Relaxed structures from a DFT study of Si on Al's site in Y3Al5O12 (Ia-3d)

They can include metastable forms and reference structures, such as a clean host or a free molecule. Learned potentials proposed many of the starting structures, and made any amorphous part.

A periodic cell (Al19O48SiY12, charge +1), relaxed in r2SCAN:
80
Lattice="6.0052 6.0052 -6.0052 6.0052 6.0052 6.0052 6.0052 -6.0052 -6.0052" pbc="T T T"
O 11.658 0.528 -10.307
Al 10.511 -0.016 -9.038
O 13.219 2.388 -8.642
O 9.401 1.216 -8.43
Al 12.009 2.999 -7.501
O 8.385 3.366 -7.231
O 7.797 -0.352 -6.612
O 6.533 -4.3 -6.36
O 11.407 1.79 -6.359
O 12.62 4.219 -6.376
Al 9.006 -1.494 -6.011
Al 6.007 0 -6.007
Y 9.017 1.507 -6.008
Al 8.981 4.504 -6.023
Y 14.98 4.49 -6.006
O 6.588 1.804 -5.639
O 7.712 5.652 -5.48
O 10.225 -0.37 -5.399
O 13.816 6.375 -5.426
O 8.394 -2.634 -4.8
O 14.402 2.626 -4.793
O 9.589 3.396 -4.792
Y 6.006 -2.97 -4.49
Al 6.023 3.031 -4.507
Y 12.011 3.009 -4.501
O 6.377 -0.607 -4.221
O 12.38 0.581 -4.203
O 11.66 5.4 -4.217
O 8.633 1.215 -3.617
O 15.378 4.782 -3.629
O 9.377 7.213 -3.62
O 4.792 2.423 -3.397
O 7.23 3.627 -3.368
O 13.225 8.396 -3.381
Al 3.004 -3.002 -3.005
Y 4.501 0.002 -3.01
Al 7.5 0.004 -3.001
Y 10.495 0.001 -3.039
Al 3.004 3.003 -3.004
Al 9.009 3.003 -3.004
Y 7.522 6.006 -2.971
Al 10.519 6.002 -3.008
Y 13.52 6.004 -2.998
O 4.793 -2.39 -2.628
O 10.788 2.379 -2.641
O 13.227 3.583 -2.613
O 8.641 -1.207 -2.389
O 2.641 1.224 -2.38
O 9.385 4.792 -2.392
O 6.359 0.606 -1.792
O 5.637 5.424 -1.806
O 11.642 6.612 -1.788
Y 6.008 2.996 -1.508
Al 11.996 2.974 -1.503
Y 12.013 8.976 -1.517
O 8.43 2.611 -1.217
O 3.616 3.379 -1.216
O 9.624 8.639 -1.209
O 4.202 -0.368 -0.583
O 7.793 6.375 -0.61
O 10.307 0.354 -0.528
O 11.431 4.201 -0.37
Si 0.001 -0.001 -0.002
Al 6.007 0 -0.002
Y 3.037 1.517 -0.004
Al 9.037 1.501 0.015
Y 9.002 4.498 0
Al 6.006 6.005 -0.002
Al 9.013 7.498 0.002
O 5.399 1.786 0.368
O 6.612 4.215 0.35
O 11.485 10.306 0.352
O 10.222 6.357 0.604
O 9.633 2.64 1.222
Al 6.011 3.007 1.491
O 8.617 4.791 2.422
O 4.799 3.618 2.633
Al 3.004 3.003 3.001
Al 7.507 6.022 3.029
O 6.36 5.478 4.298

A periodic cell (Al19O48SiY12, charge -1), relaxed in r2SCAN:
80
Lattice="6.0052 6.0052 -6.0052 6.0052 6.0052 6.0052 6.0052 -6.0052 -6.0052" pbc="T T T"
O 11.606 0.561 -10.248
Al 10.49 -0.02 -8.988
O 13.213 2.391 -8.651
O 9.372 1.209 -8.409
Al 11.996 2.997 -7.532
O 8.455 3.378 -7.21
O 7.776 -0.382 -6.614
O 11.392 1.772 -6.428
O 12.598 4.206 -6.385
O 6.9 -3.768 -6.349
Al 8.989 -1.526 -6.011
Al 12.01 0.005 -6.033
Y 9.007 1.482 -6.019
Al 9.104 4.478 -5.975
Y 14.931 4.485 -6.023
Si 17.873 5.935 -5.914
O 6.616 1.8 -5.651
O 10.225 -0.384 -5.426
O 13.752 6.376 -5.381
O 8.091 5.571 -5.108
O 14.397 2.628 -4.794
O 9.679 3.29 -4.789
O 8.464 -2.586 -4.72
Y 6.075 -2.917 -4.536
Al 6.004 2.976 -4.492
Y 11.996 2.968 -4.514
O 12.383 0.671 -4.291
O 6.382 -0.577 -4.228
O 11.595 5.407 -4.248
O 8.657 1.201 -3.612
O 15.377 4.789 -3.616
O 9.376 7.245 -3.533
O 4.777 2.39 -3.368
O 7.219 3.555 -3.361
O 13.245 8.4 -3.395
Al 3.022 -2.994 -3.018
Y 10.545 -0.071 -3.038
Y 4.503 0.012 -2.997
Al 7.522 0.004 -3.002
Al 9.025 2.974 -2.994
Al 14.988 2.999 -3.004
Y 7.537 5.991 -3.006
Al 10.491 6.001 -3.015
Y 13.494 6.016 -3.038
Al 9.009 8.998 -2.991
O 4.794 -2.388 -2.651
O 13.207 3.688 -2.717
O 10.823 2.392 -2.585
O 8.627 -1.224 -2.386
O 2.594 1.192 -2.447
O 9.388 4.763 -2.399
O 6.395 0.612 -1.791
O 5.636 5.381 -1.798
O 11.642 6.613 -1.813
Y 5.986 3.004 -1.492
Al 12.036 3.126 -1.519
Y 12.017 9.009 -1.542
O 8.386 2.63 -1.21
O 3.599 3.364 -1.231
O 9.604 8.656 -1.199
O 4.244 -0.371 -0.67
O 10.119 0.307 -0.599
O 7.806 6.369 -0.612
O 11.324 4.301 -0.392
Al 5.982 0.01 -0.011
Y 2.948 1.471 0.034
Al 8.961 1.496 0.005
Y 9.034 4.504 -0.016
Al 11.994 6.033 -0.018
Al 9.006 7.513 -0.002
O 5.401 1.793 0.363
O 6.602 4.229 0.374
O 11.36 10.222 0.409
O 10.234 6.423 0.605
O 9.631 2.603 1.198
Al 5.997 3.012 1.504
O 8.713 4.79 2.309
O 4.735 3.522 2.606
Al 7.518 5.968 2.88
O 6.377 5.055 3.767

A periodic cell (Al19O48SiY12, charge +1), relaxed in r2SCAN:
80
Lattice="6.0052 6.0052 -6.0052 6.0052 6.0052 6.0052 6.0052 -6.0052 -6.0052" pbc="T T T"
O 11.653 0.609 -10.207
Al 10.513 -0.008 -9.003
Al 9.014 2.987 -8.991
Al 15.032 3.023 -8.982
O 13.262 2.382 -8.628
O 9.374 1.197 -8.386
Al 12.03 2.997 -7.498
O 8.407 3.373 -7.211
O 7.767 -0.384 -6.613
O 6.616 -4.22 -6.379
O 11.427 1.763 -6.386
O 12.591 4.221 -6.336
Al 9 -1.514 -6
Al 5.995 -0.03 -5.975
Y 9.011 1.491 -6.011
Al 9.019 4.5 -5.994
Y 15.017 4.5 -5.99
Al 6.01 6.011 -5.993
O 6.586 1.769 -5.668
O 10.219 -0.379 -5.408
O 7.815 5.65 -5.38
O 13.771 6.374 -5.391
O 8.44 -2.677 -4.777
O 14.412 2.617 -4.792
O 9.632 3.356 -4.793
Y 6.013 -3.022 -4.495
Y 12.021 2.939 -4.506
Al 6.024 2.992 -4.504
O 6.386 -0.623 -4.211
O 12.385 0.591 -4.219
O 11.545 5.453 -4.164
O 8.639 1.204 -3.615
O 15.379 4.795 -3.615
O 9.484 7.169 -3.54
O 4.803 2.401 -3.372
O 7.255 3.605 -3.374
O 13.215 8.379 -3.347
Y 4.513 -0.008 -3
Al 7.512 -0.008 -3
Y 10.511 -0.006 -2.999
Al 9.026 2.969 -3.021
Y 7.496 5.998 -2.998
Si 10.515 5.999 -2.999
Y 13.532 5.998 -2.997
O 4.805 -2.416 -2.626
O 10.802 2.384 -2.635
O 13.215 3.615 -2.65
O 9.481 4.831 -2.459
O 8.64 -1.216 -2.383
O 2.638 1.213 -2.402
O 6.386 0.607 -1.79
O 5.649 5.38 -1.795
O 11.543 6.54 -1.828
Y 6.011 3.005 -1.501
Al 12.011 3.002 -1.501
Y 12.022 9.058 -1.492
O 8.437 2.662 -1.221
O 3.597 3.38 -1.23
O 9.631 8.64 -1.204
O 4.222 -0.371 -0.609
O 10.219 0.366 -0.59
O 7.814 6.347 -0.617
O 11.396 4.202 -0.356
Y 3.001 1.499 -0.056
Al 5.998 0.016 -0.027
Al 8.998 1.499 0.002
Al 6.01 5.985 -0.003
Al 9.018 7.495 -0.003
Y 9.005 4.491 0.06
O 5.392 1.786 0.365
O 6.615 4.205 0.382
O 11.427 10.233 0.389
O 10.226 6.361 0.617
O 9.601 2.611 1.237
Al 6.005 2.987 1.509
O 8.642 4.776 2.408
O 4.797 3.608 2.643
Al 7.511 5.997 3.007
Al 9.013 9.008 2.992
O 6.38 5.4 4.228

A periodic cell (Al19O48SiY12, charge -1), relaxed in r2SCAN:
80
Lattice="6.0052 6.0052 -6.0052 6.0052 6.0052 6.0052 6.0052 -6.0052 -6.0052" pbc="T T T"
O 11.676 0.624 -10.233
Al 10.561 0.008 -9.014
Al 9.001 2.988 -8.988
O 13.2 2.45 -8.596
O 9.398 1.199 -8.391
Al 11.987 3.028 -7.475
O 8.411 3.361 -7.204
O 7.766 -0.358 -6.637
O 6.569 -4.152 -6.427
O 11.401 1.8 -6.35
O 12.591 4.228 -6.325
Al 9.006 -1.481 -6.043
Al 5.979 -0.005 -5.951
Y 9.01 1.506 -6.001
Al 9.014 4.513 -5.997
Y 15.013 4.497 -6.011
O 6.588 1.78 -5.664
O 7.777 5.637 -5.451
O 10.222 -0.354 -5.427
O 13.794 6.368 -5.391
O 8.35 -2.533 -4.813
O 14.45 2.633 -4.818
O 9.623 3.379 -4.772
Y 6.017 -3.029 -4.511
Al 6.026 3.01 -4.517
Y 12.044 2.993 -4.435
O 6.369 -0.583 -4.194
O 12.4 0.602 -4.227
O 11.587 5.536 -4.232
O 9.21 7.326 -3.745
O 8.614 1.195 -3.637
O 15.432 4.8 -3.618
O 4.827 2.397 -3.375
O 7.252 3.591 -3.389
O 13.209 8.369 -3.343
Al 8.988 -3.008 -3.04
Y 4.505 -0.024 -2.971
Al 7.507 -0.013 -2.992
Y 10.512 -0.013 -3.019
Al 8.999 2.938 -3.002
Al 3.064 2.962 -3.012
Y 13.566 5.971 -3.013
Y 7.621 6.076 -3.04
Si 10.96 5.218 -2.693
O 4.773 -2.396 -2.621
O 10.757 2.24 -2.616
O 13.378 3.49 -2.644
O 8.644 -1.21 -2.382
O 2.686 1.178 -2.416
O 9.367 4.8 -2.388
O 6.387 0.598 -1.778
O 5.675 5.415 -1.791
O 11.522 6.536 -1.774
Al 11.952 3.165 -1.587
Y 6.015 3.04 -1.509
Y 11.962 8.992 -1.517
O 8.408 2.635 -1.205
O 3.658 3.382 -1.212
O 9.619 8.646 -1.235
O 4.223 -0.371 -0.607
O 10.213 0.348 -0.586
O 7.803 6.373 -0.601
O 11.331 4.217 -0.226
Al 5.989 0.031 0.001
Al 12.016 0.038 -0.031
Al 9.01 1.49 0.004
Al 6.017 6.016 -0.01
Al 9.026 7.503 -0.028
Y 3.007 1.524 0.056
Y 8.98 4.502 0.078
O 5.422 1.814 0.321
O 6.612 4.216 0.393
O 11.416 10.22 0.356
O 10.206 6.383 0.645
O 9.574 2.601 1.247
Al 5.997 2.974 1.505
O 8.62 4.766 2.411
O 4.784 3.61 2.614
Al 7.513 6.013 3.011
O 6.363 5.394 4.201

A periodic cell (Al39O96SiY24, charge +1), relaxed in r2SCAN:
160
Lattice="0 0 -12.0104 0 12.0104 0 12.0104 0 0" pbc="T T T"
Al 8.987 1.495 -12.005
Al 3.01 4.492 -12.002
Al 0.002 6 -12.008
Al 9.015 7.5 -12.009
Al 3.002 10.507 -12.003
O 5.388 1.788 -11.647
O 6.612 4.212 -11.637
O 0.613 7.79 -11.633
O 11.418 10.227 -11.632
O 7.76 0.361 -11.389
O 4.22 5.631 -11.401
O 10.228 6.37 -11.398
O 1.8 11.655 -11.386
O 9.6 2.624 -10.791
O 2.435 3.327 -10.787
O 8.404 8.635 -10.795
O 3.619 9.37 -10.797
Y -0.001 3.003 -10.514
Al 6.005 2.995 -10.512
Al 0.02 9.013 -10.503
Y 6.015 8.952 -10.507
O 11.648 0.609 -10.215
O 0.378 5.388 -10.22
O 6.378 6.61 -10.223
O 5.531 11.464 -10.169
O 3.476 1.162 -9.554
O 8.641 4.785 -9.607
O 2.639 7.217 -9.613
O 9.37 10.803 -9.618
O 7.207 2.377 -9.364
O 4.796 3.609 -9.374
O 10.808 8.418 -9.373
O 1.247 9.63 -9.369
Y 1.483 -0.001 -9.008
Si 4.503 -0.001 -9.008
Y 7.524 0 -9.008
Al 10.509 0 -9.008
Al 3.019 3.028 -8.989
Al 9.012 3.001 -9.007
Al 1.504 6.004 -9.008
Y 4.506 6.005 -9.008
Al 7.514 6.005 -9.008
Y 10.514 6.005 -9.008
Al 3.019 8.981 -9.028
Al 9.012 9.009 -9.009
O 7.208 9.632 -8.653
O 1.247 2.38 -8.647
O 10.808 3.593 -8.642
O 4.796 8.402 -8.642
O 3.476 10.848 -8.463
O 9.37 1.207 -8.399
O 2.639 4.793 -8.403
O 8.641 7.225 -8.408
O 5.531 0.545 -7.846
O 6.377 5.4 -7.793
O 0.378 6.622 -7.796
O 11.648 11.401 -7.801
Al 0.02 2.996 -7.513
Y 6.016 3.058 -7.509
Y 0 9.007 -7.502
Al 6.005 9.015 -7.505
O 3.62 2.639 -7.22
O 8.404 3.375 -7.222
O 2.435 8.683 -7.229
O 9.6 9.386 -7.225
O 1.799 0.355 -6.63
O 10.228 5.64 -6.617
O 4.22 6.38 -6.615
O 7.76 11.649 -6.628
O 11.417 1.783 -6.384
O 0.613 4.22 -6.384
O 6.612 7.798 -6.379
O 5.387 10.222 -6.368
Al 12.005 -0.001 -6.007
Al 3.002 1.503 -6.013
Y 9.007 1.506 -6.005
Y 3 4.511 -5.992
Al 9.015 4.51 -6.007
Al 0.002 6.009 -6.008
Al 6.008 6.015 -6
Al 3.01 7.517 -6.014
Y 9.009 7.511 -6.001
Al 8.987 10.515 -6.011
Al 5.988 11.991 -5.98
Y 2.991 10.511 -5.95
O 6.572 1.778 -5.681
O 5.403 4.227 -5.634
O 11.403 7.799 -5.639
O 0.603 10.224 -5.633
O 4.21 0.366 -5.399
O 7.795 5.639 -5.404
O 1.789 6.389 -5.412
O 10.209 11.645 -5.415
O 2.395 2.629 -4.796
O 9.615 3.369 -4.797
O 3.604 8.636 -4.78
O 8.394 9.385 -4.788
Al 5.997 2.994 -4.515
Y 12.009 3.007 -4.509
Y 6.007 8.994 -4.497
Al 12.003 9.009 -4.498
O 0.366 0.6 -4.223
O 11.643 5.404 -4.222
O 5.637 6.616 -4.215
O 6.368 11.405 -4.215
O 8.629 1.212 -3.62
O 3.37 4.793 -3.614
O 9.375 7.224 -3.603
O 2.63 10.795 -3.608
O 4.787 2.393 -3.377
O 7.218 3.596 -3.387
O 1.212 8.405 -3.368
O 10.79 9.62 -3.368
Al 1.493 0 -3.003
Y 4.501 0.001 -3.002
Al 7.503 0 -3.004
Y 10.503 0 -3.002
Al 3 3.008 -3.013
Al 9.005 3 -3.007
Y 1.5 6.005 -3.003
Al 4.504 6.005 -3.003
Y 7.508 6.005 -3.003
Al 10.509 6.005 -3.003
Al 3 9.002 -2.993
Al 9.005 9.01 -2.998
O 10.79 2.39 -2.638
O 1.212 3.604 -2.638
O 7.218 8.414 -2.619
O 4.787 9.618 -2.628
O 2.629 1.215 -2.398
O 9.375 4.786 -2.403
O 3.369 7.217 -2.392
O 8.629 10.798 -2.386
O 6.369 0.605 -1.791
O 5.637 5.393 -1.791
O 11.643 6.605 -1.784
O 0.366 11.411 -1.783
Y 6.006 3.015 -1.509
Al 12.003 3.001 -1.508
Al 5.997 9.016 -1.49
Y 12.009 9.003 -1.497
O 8.395 2.625 -1.218
O 3.604 3.374 -1.225
O 9.615 8.641 -1.209
O 2.395 9.381 -1.21
O 10.21 0.366 -0.59
O 1.789 5.62 -0.594
O 7.795 6.37 -0.602
O 4.211 11.644 -0.606
O 0.603 1.786 -0.373
O 11.403 4.211 -0.367
O 5.403 7.783 -0.372
O 6.572 10.232 -0.325
Y 2.992 1.499 -0.056
Al 5.989 0.019 -0.027
Al 12.006 0.001 0.001
Y 9.009 4.499 -0.004
Al 6.007 5.995 -0.006
Y 3 7.499 -0.013
Y 9.008 10.504 -0.001

A periodic cell (Al19O48SiY12, charge +1), relaxed in HSE06:
80
Lattice="6.0052 6.0052 -6.0052 6.0052 6.0052 6.0052 6.0052 -6.0052 -6.0052" pbc="T T T"
O 11.661 0.609 -10.205
Al 10.516 -0.008 -9.005
Al 9.013 2.987 -8.993
O 13.257 2.386 -8.634
O 9.37 1.192 -8.39
Al 12.028 2.998 -7.498
O 8.41 3.367 -7.208
O 7.771 -0.38 -6.614
O 6.614 -4.217 -6.375
O 11.428 1.769 -6.379
O 12.59 4.217 -6.33
Al 9 -1.512 -5.998
Al 5.996 -0.03 -5.974
Y 9.009 1.488 -6.014
Al 9.02 4.5 -5.995
Y 15.015 4.501 -5.99
Al 6.01 6.01 -5.995
O 6.585 1.774 -5.673
O 10.215 -0.373 -5.407
O 7.818 5.651 -5.38
O 13.776 6.37 -5.392
O 8.438 -2.68 -4.779
O 14.415 2.624 -4.794
O 9.631 3.349 -4.799
Y 6.011 -3.022 -4.499
Y 12.027 2.94 -4.502
Al 6.023 2.993 -4.505
O 6.378 -0.621 -4.205
O 12.381 0.591 -4.215
O 11.543 5.46 -4.156
O 8.644 1.198 -3.614
O 15.376 4.798 -3.614
O 9.484 7.156 -3.535
O 4.809 2.402 -3.365
O 7.253 3.605 -3.371
O 13.209 8.378 -3.344
Y 4.508 -0.008 -3
Al 7.511 -0.008 -2.999
Y 10.513 -0.008 -2.998
Al 3.009 3.002 -3.01
Al 9.027 2.966 -3.023
Y 7.497 5.999 -2.999
Si 10.512 5.996 -2.998
Y 13.532 5.996 -2.999
Al 9.028 9.027 -2.976
O 13.211 3.616 -2.652
O 4.809 -2.417 -2.633
O 10.805 2.382 -2.642
O 9.481 4.837 -2.46
O 8.643 -1.215 -2.386
O 2.642 1.21 -2.399
O 6.378 0.607 -1.793
O 5.655 5.383 -1.799
O 11.543 6.533 -1.839
Y 6.013 3.011 -1.502
Al 12.008 3.001 -1.502
Y 12.026 9.059 -1.493
O 8.439 2.666 -1.218
O 3.596 3.374 -1.222
O 9.631 8.646 -1.199
O 4.219 -0.366 -0.608
O 10.215 0.359 -0.59
O 7.818 6.344 -0.616
O 11.396 4.199 -0.352
Y 2.997 1.497 -0.051
Al 5.998 0.016 -0.026
Al 9 1.498 0.001
Al 6.01 5.987 -0.002
Al 9.02 7.496 -0.002
Y 9.003 4.492 0.063
O 5.393 1.792 0.357
O 6.615 4.202 0.377
O 11.428 10.228 0.382
O 10.224 6.356 0.616
O 9.6 2.616 1.232
Al 6.004 2.989 1.508
O 8.646 4.78 2.409
O 4.801 3.607 2.649
Al 7.512 5.998 3.007
O 6.376 5.4 4.223

A periodic cell (Al19O48SiY12, net moment 1 μB), relaxed in HSE06:
80
Lattice="6.0052 6.0052 -6.0052 6.0052 6.0052 6.0052 6.0052 -6.0052 -6.0052" pbc="T T T"
O 11.653 0.599 -10.202
Al 10.504 0.01 -9.008
Al 15.019 3.015 -8.974
O 13.255 2.408 -8.621
O 9.357 1.209 -8.4
Al 12.025 3.001 -7.494
O 8.407 3.366 -7.209
O 7.775 -0.376 -6.615
O 6.617 -4.222 -6.377
O 11.404 1.78 -6.375
O 12.594 4.218 -6.326
Al 9 -1.511 -5.996
Al 5.988 -0.044 -5.977
Y 9.011 1.493 -6.019
Al 9.023 4.497 -5.999
Y 15.023 4.499 -5.987
Al 6.027 6.003 -5.979
O 6.579 1.76 -5.689
O 10.207 -0.37 -5.388
O 7.822 5.642 -5.401
O 13.783 6.363 -5.389
O 8.442 -2.677 -4.774
O 14.423 2.641 -4.778
O 9.649 3.35 -4.802
Y 6.004 -3.04 -4.497
Y 12.027 2.938 -4.502
Al 6.018 2.975 -4.519
O 6.384 -0.621 -4.209
O 12.375 0.61 -4.205
O 11.559 5.468 -4.17
O 8.653 1.185 -3.635
O 15.371 4.805 -3.612
O 9.491 7.151 -3.533
O 4.812 2.409 -3.369
O 7.279 3.57 -3.443
O 13.202 8.38 -3.342
Al 3.003 -3 -3.004
Y 4.502 0.002 -3.013
Al 7.516 -0.01 -3.003
Y 10.52 -0.01 -2.994
Al 3.022 3.008 -2.996
Al 9.032 2.952 -3.032
Si 10.529 5.998 -3.008
Y 13.534 6.001 -2.999
Y 7.504 5.921 -2.916
O 13.208 3.621 -2.654
O 4.805 -2.416 -2.63
O 10.812 2.372 -2.642
O 9.536 4.817 -2.465
O 8.649 -1.21 -2.38
O 2.637 1.215 -2.402
O 6.385 0.589 -1.801
O 5.585 5.41 -1.768
O 11.553 6.538 -1.844
Al 12.014 2.998 -1.502
Y 6.097 3.087 -1.508
Y 12.024 9.062 -1.492
O 8.463 2.588 -1.246
O 3.577 3.379 -1.218
O 9.634 8.648 -1.194
O 4.226 -0.371 -0.608
O 10.23 0.345 -0.581
O 7.787 6.424 -0.578
O 11.418 4.195 -0.358
Al 6.002 0.029 -0.04
Y 3.01 1.495 -0.045
Al 9.018 1.484 0.009
Y 8.935 4.499 -0.035
Al 6.001 5.999 0.007
Al 9.026 7.513 0.018
O 5.405 1.796 0.357
O 6.594 4.228 0.433
O 11.425 10.221 0.38
O 10.224 6.36 0.605
O 9.592 2.619 1.224
Al 5.992 2.987 1.516
O 8.637 4.786 2.42
O 4.789 3.599 2.658
Al 7.509 6.001 3.008
O 6.376 5.396 4.223

A periodic cell (Al19O48SiY12, charge -1), relaxed in HSE06:
80
Lattice="6.0052 6.0052 -6.0052 6.0052 6.0052 6.0052 6.0052 -6.0052 -6.0052" pbc="T T T"
O 11.678 0.627 -10.231
Al 10.562 0.008 -9.015
Al 9 2.99 -8.987
O 13.194 2.454 -8.598
O 9.397 1.198 -8.391
Al 11.985 3.031 -7.473
O 8.411 3.36 -7.201
O 7.775 -0.354 -6.639
O 6.568 -4.149 -6.422
O 11.4 1.801 -6.35
O 12.589 4.228 -6.319
Al 9.007 -1.482 -6.044
Al 5.979 -0.008 -5.955
Y 9.011 1.508 -6.001
Al 9.014 4.514 -5.996
Y 15.012 4.495 -6.013
O 6.586 1.782 -5.671
O 7.78 5.639 -5.451
O 10.221 -0.351 -5.429
O 13.797 6.363 -5.385
O 8.347 -2.533 -4.818
O 14.45 2.636 -4.822
O 9.623 3.376 -4.776
Y 6.018 -3.029 -4.51
Al 6.026 3.009 -4.519
Y 12.043 2.985 -4.447
O 6.366 -0.579 -4.194
O 12.396 0.6 -4.226
O 11.592 5.532 -4.22
O 9.196 7.329 -3.75
O 8.616 1.191 -3.638
O 15.428 4.805 -3.616
O 4.832 2.4 -3.372
O 7.249 3.587 -3.385
O 13.204 8.37 -3.335
Al 8.985 -3.011 -3.043
Y 4.509 -0.024 -2.969
Al 7.507 -0.014 -2.992
Y 10.511 -0.013 -3.016
Al 9.002 2.936 -3.005
Al 3.065 2.961 -3.012
Y 13.575 5.979 -3.007
Y 7.613 6.084 -3.04
O 13.377 3.488 -2.654
Si 10.961 5.204 -2.689
O 4.773 -2.393 -2.622
O 10.764 2.238 -2.624
O 8.647 -1.209 -2.384
O 2.688 1.173 -2.418
O 9.364 4.809 -2.398
O 6.385 0.597 -1.778
O 5.676 5.412 -1.793
O 11.529 6.523 -1.783
Al 11.953 3.17 -1.585
Y 6.016 3.037 -1.506
Y 11.957 8.996 -1.516
O 8.414 2.639 -1.202
O 3.659 3.377 -1.208
O 9.622 8.648 -1.233
O 4.22 -0.366 -0.603
O 10.209 0.345 -0.583
O 7.81 6.368 -0.602
O 11.329 4.215 -0.22
Al 5.989 0.031 0.005
Al 12.016 0.04 -0.031
Al 9.007 1.489 0.006
Al 6.019 6.016 -0.012
Al 9.027 7.505 -0.028
Y 3.002 1.525 0.061
Y 8.982 4.501 0.081
O 5.422 1.815 0.325
O 6.614 4.213 0.389
O 11.416 10.218 0.353
O 10.204 6.38 0.643
O 9.57 2.605 1.245
Al 6 2.975 1.507
O 8.624 4.769 2.411
O 4.787 3.609 2.616
Al 7.511 6.012 3.01
O 6.361 5.394 4.199

A periodic cell (Al19O48SiY12, charge +1), relaxed in DD-RSH-CAM:
80
Lattice="6.0052 6.0052 -6.0052 6.0052 6.0052 6.0052 6.0052 -6.0052 -6.0052" pbc="T T T"
O 11.664 0.595 -10.2
Al 10.513 -0.007 -9.005
Al 9.014 2.988 -8.992
Al 15.034 3.026 -8.979
O 13.257 2.397 -8.635
O 9.365 1.19 -8.402
Al 12.029 2.997 -7.498
O 8.423 3.367 -7.207
O 7.772 -0.376 -6.599
O 6.6 -4.215 -6.372
O 11.444 1.769 -6.379
O 12.576 4.215 -6.328
Al 8.999 -1.515 -6
Al 5.995 -0.032 -5.969
Y 9.011 1.489 -6.011
Al 9.022 4.5 -5.994
Y 15.015 4.501 -5.992
Al 6.009 6.01 -5.993
O 6.571 1.776 -5.675
O 10.212 -0.374 -5.425
O 7.821 5.654 -5.396
O 13.777 6.366 -5.405
O 8.453 -2.685 -4.782
O 14.428 2.623 -4.797
O 9.615 3.344 -4.801
Y 6.014 -3.021 -4.493
Y 12.023 2.932 -4.507
Al 6.024 2.993 -4.505
O 6.377 -0.607 -4.202
O 12.378 0.576 -4.213
O 11.54 5.478 -4.151
O 8.646 1.197 -3.598
O 15.369 4.801 -3.601
O 9.49 7.15 -3.518
O 4.811 2.418 -3.365
O 7.251 3.592 -3.367
O 13.208 8.395 -3.343
Y 4.517 -0.006 -2.998
Al 7.512 -0.008 -2.999
Y 10.505 -0.007 -3
Al 9.027 2.963 -3.023
Y 7.508 5.998 -2.998
Si 10.515 5.997 -2.998
Y 13.522 5.999 -2.998
O 13.207 3.6 -2.656
O 4.811 -2.432 -2.634
O 10.807 2.394 -2.644
O 9.489 4.844 -2.478
O 8.647 -1.212 -2.399
O 2.643 1.206 -2.415
O 6.378 0.592 -1.795
O 5.658 5.396 -1.804
O 11.54 6.516 -1.844
Y 6.012 3.006 -1.503
Al 12.006 3.003 -1.501
Y 12.026 9.062 -1.493
O 8.453 2.669 -1.215
O 3.579 3.371 -1.223
O 9.616 8.651 -1.196
O 4.217 -0.363 -0.598
O 10.212 0.358 -0.573
O 7.82 6.342 -0.601
O 11.413 4.195 -0.343
Y 3 1.497 -0.059
Al 5.996 0.018 -0.03
Al 8.999 1.499 0.002
Al 6.009 5.986 -0.004
Al 9.022 7.495 -0.004
Y 9.002 4.495 0.065
O 5.409 1.795 0.352
O 6.6 4.2 0.375
O 11.444 10.227 0.38
O 10.221 6.352 0.607
O 9.584 2.62 1.23
Al 6.001 2.987 1.509
O 8.65 4.784 2.422
O 4.802 3.597 2.652
Al 7.511 5.997 3.006
Al 9.013 9.008 2.994
O 6.372 5.413 4.22

A periodic cell (Al19O48SiY12, charge -1), relaxed in DD-RSH-CAM:
80
Lattice="6.0052 6.0052 -6.0052 6.0052 6.0052 6.0052 6.0052 -6.0052 -6.0052" pbc="T T T"
O 11.68 0.615 -10.227
Al 10.563 0.007 -9.014
Al 9.001 2.992 -8.988
O 13.185 2.477 -8.598
O 9.397 1.198 -8.407
Al 11.981 3.034 -7.473
O 8.428 3.358 -7.2
O 7.782 -0.348 -6.631
O 6.552 -4.151 -6.415
O 11.415 1.802 -6.35
O 12.574 4.224 -6.315
Al 9.008 -1.478 -6.045
Al 5.983 -0.013 -5.953
Y 9.011 1.509 -6.002
Al 9.014 4.514 -5.997
Y 15.011 4.496 -6.012
O 6.569 1.781 -5.672
O 7.783 5.64 -5.462
O 10.22 -0.345 -5.443
O 13.801 6.362 -5.396
O 8.354 -2.523 -4.824
O 14.469 2.637 -4.825
O 9.608 3.37 -4.782
Y 6.019 -3.029 -4.512
Al 6.024 3.004 -4.517
Y 12.049 2.975 -4.445
O 6.364 -0.56 -4.191
O 12.396 0.584 -4.225
O 11.607 5.535 -4.211
O 9.153 7.358 -3.758
O 8.617 1.189 -3.625
O 15.425 4.809 -3.599
O 4.829 2.416 -3.367
O 7.247 3.563 -3.381
O 13.201 8.387 -3.332
Al 8.974 -2.998 -3.046
Y 4.508 -0.025 -2.965
Al 7.505 -0.01 -2.99
Y 10.511 -0.007 -3.014
Al 9.003 2.932 -3.008
Al 3.06 2.958 -3.009
Y 13.581 5.982 -3.008
Y 7.61 6.088 -3.037
O 13.375 3.463 -2.658
Si 10.969 5.203 -2.698
O 4.771 -2.402 -2.623
O 10.764 2.236 -2.634
O 8.648 -1.199 -2.393
O 2.69 1.165 -2.435
O 9.381 4.813 -2.423
O 6.381 0.58 -1.776
O 5.677 5.424 -1.793
O 11.542 6.496 -1.785
Al 11.95 3.162 -1.588
Y 6.013 3.037 -1.504
Y 11.952 8.996 -1.514
O 8.431 2.641 -1.202
O 3.648 3.375 -1.203
O 9.609 8.649 -1.234
O 4.218 -0.362 -0.586
O 10.209 0.343 -0.564
O 7.815 6.367 -0.588
O 11.347 4.213 -0.219
Al 5.989 0.03 0.011
Al 12.017 0.037 -0.028
Al 9.007 1.489 0.007
Al 6.02 6.016 -0.013
Al 9.031 7.505 -0.028
Y 2.999 1.529 0.067
Y 8.987 4.5 0.083
O 5.436 1.816 0.329
O 6.605 4.21 0.385
O 11.428 10.212 0.352
O 10.206 6.376 0.626
O 9.554 2.608 1.242
Al 5.999 2.979 1.508
O 8.627 4.771 2.419
O 4.786 3.599 2.617
Al 7.512 6.007 3.008
O 6.359 5.408 4.197
